In3Te2S (P-3m1)

The starting structure is that of InTe (Fm-3m), with 1/3 of the Te replaced by S in one ordered arrangement.

The geometry is from r2SCAN (VASP, 450 eV cutoff) under symmetry constraints. Values from PBE (VASP) and the machine-learned potential MACE-MPA-0 follow a separate relaxation.

Computing times, on virtual CPUs of a shared server
Method | k-points | One run
r2SCAN (VASP) | 10×10×4 | not given
r2SCAN (GPAW) | 10×10×4 | 2.3 min on 6 CPUs
PBE (VASP) | 10×10×4 | not given
MACE-MPA-0 | n/a | under 1 s on 1 CPU
One run is the wall time to compute the 6-atom cell from scratch, at fixed geometry with those k-points, plus any analysis of its bands, orbitals and charges, which differs between methods.

A machine-learned potential finds that this structure, once disturbed, distorts and gains at least 12 meV per atom. The density of states is a broadened average over interpolated bands, and can be 20% or more from the value at the Fermi level itself. The formation energy's elemental references include the S8 molecule.

The crystal is trigonal (P-3m1). Its primitive cell in fractional coordinates:
a, b, c = 4.284, 4.284, 10.424 Å; α, β, γ = 90°, 90°, 120°
S 0 0 0
In 0.6667 0.3333 0.8573
In 0.3333 0.6667 0.1427
In 0 0 0.5
Te 0.6667 0.3333 0.3296
Te 0.3333 0.6667 0.6704

Property | Method and value
Formation energy (eV/atom) | r2SCAN gives −0.412, PBE gives −0.306, MACE-MPA-0 gives −0.326
Volume per atom (Å³) | r2SCAN gives 27.61, PBE gives 28.41, MACE-MPA-0 gives 28.29
Bulk modulus (GPa) | MACE-MPA-0 gives 32
Density of states at E_F (states/eV per atom) | r2SCAN gives 0.41, PBE gives 0.44

It has no band gap in r2SCAN, and the states at the Fermi level are mainly In s and Te p.

At 0 K, MACE-MPA-0 finds it unstable, with imaginary vibration in a supercell of 24 atoms (down to 121i cm⁻¹).